Relaxed structures: Ga2Al2P3Cl3

Films of Ga2Al2P3Cl3 with (100) faces were cut to different thicknesses. Each has the bulk's composition, and bare surfaces. Indices refer to the conventional cell of the ordered crystal (C2). The in-plane lattice was held at the bulk's, and all atoms relaxed.

The (100) surface of Ga2Al2P3Cl3 (C2), 5.1 Å film, relaxed in PBEsol (VASP):
10
Lattice="6.3205 0 0 0 6.1428 0 0 0 16.4521" pbc="T T F"
P 1.519 0.642 6.554
Cl 4.602 5.456 6.615
Al 2.519 4.784 7.448
Ga 5.717 1.265 7.669
P 3.868 2.807 8.226
Cl 0.707 3.613 8.226
Ga 2.018 1.265 8.783
Al 5.216 4.784 9.004
Cl 3.133 5.456 9.837
P 6.217 0.642 9.898

The (100) surface of Ga2Al2P3Cl3 (C2), 10.2 Å film, relaxed in PBEsol (VASP):
20
Lattice="6.3205 0 0 0 6.1428 0 0 0 21.5763" pbc="T T F"
Cl 4.503 5.585 6.325
P 1.46 0.638 6.508
Al 2.658 4.872 7.447
Ga 5.647 1.196 7.551
P 3.979 2.86 8.205
Cl 0.756 3.665 8.219
Ga 2.106 1.429 8.602
P 0.075 0.525 9.722
Al 5.378 4.415 9.66
Cl 3.241 5.529 9.71
Al 6.225 1.344 11.917
Cl 2.042 2.458 11.866
P 5.207 3.597 11.855
Ga 3.177 4.501 12.974
Cl 4.527 0.593 13.357
P 1.303 5.931 13.372
Ga 5.957 4.267 14.025
Al 2.625 1.8 14.129
P 3.822 3.71 15.069
Cl 0.779 2.513 15.251

The (100) surface of Ga2Al2P3Cl3 (C2), 15.4 Å film, relaxed in PBEsol (VASP):
30
Lattice="6.3205 0 0 0 6.1428 0 0 0 26.7005" pbc="T T F"
Cl 4.504 5.603 6.321
P 1.461 0.653 6.507
Al 2.657 4.886 7.437
Ga 5.652 1.211 7.554
P 3.979 2.873 8.194
Cl 0.754 3.675 8.214
Ga 2.106 1.444 8.609
Al 5.369 4.438 9.634
P 0.075 0.53 9.73
Cl 3.238 5.545 9.702
Cl 2.011 2.565 11.622
P 5.187 3.59 11.824
Al 0.007 1.403 11.92
Ga 3.09 4.375 12.838
Cl 4.575 0.575 13.35
P 1.415 5.984 13.35
Ga 6.06 4.375 13.862
Al 2.823 1.403 14.781
P 3.963 3.59 14.876
Cl 0.819 2.565 15.078
P 2.755 0.53 16.971
Cl 5.913 5.545 16.999
Al 3.781 4.438 17.067
Ga 0.724 1.444 18.091
P 5.171 2.873 18.507
Cl 2.076 3.675 18.487
Ga 3.498 1.211 19.147
Al 0.173 4.886 19.263
P 1.369 0.653 20.193
Cl 4.646 5.603 20.379

The (100) surface of Ga2Al2P3Cl3 (C2), 20.5 Å film, relaxed in PBEsol (VASP):
40
Lattice="6.3205 0 0 0 6.1428 0 0 0 31.8247" pbc="T T F"
Cl 4.498 5.611 6.322
P 1.455 0.66 6.505
Al 2.65 4.893 7.437
Ga 5.646 1.219 7.551
P 3.973 2.881 8.191
Cl 0.749 3.682 8.216
Ga 2.1 1.452 8.606
Al 5.361 4.445 9.633
P 0.069 0.538 9.727
Cl 3.232 5.553 9.7
Cl 2.013 2.571 11.624
P 5.19 3.601 11.826
Al 0.005 1.414 11.915
Ga 3.094 4.379 12.842
Cl 4.575 0.577 13.345
P 1.417 5.988 13.339
Ga 6.054 4.392 13.873
Al 2.811 1.417 14.754
P 3.96 3.584 14.884
Cl 0.817 2.571 15.077
Cl 5.88 5.643 16.748
P 2.737 0.513 16.94
Al 3.886 4.488 17.07
Ga 0.643 1.32 17.952
P 5.281 2.917 18.486
Cl 2.122 3.649 18.48
Ga 3.604 1.308 18.983
Al 0.373 4.486 19.909
P 1.508 0.53 19.998
Cl 4.685 5.642 20.201
Cl 3.466 2.481 22.125
P 0.308 3.61 22.098
Al 1.336 1.373 22.191
Ga 4.597 4.523 23.219
Cl 5.948 0.611 23.609
P 2.724 5.952 23.634
Ga 1.052 4.29 24.274
Al 4.048 1.822 24.388
P 5.243 3.732 25.32
Cl 2.2 2.539 25.503
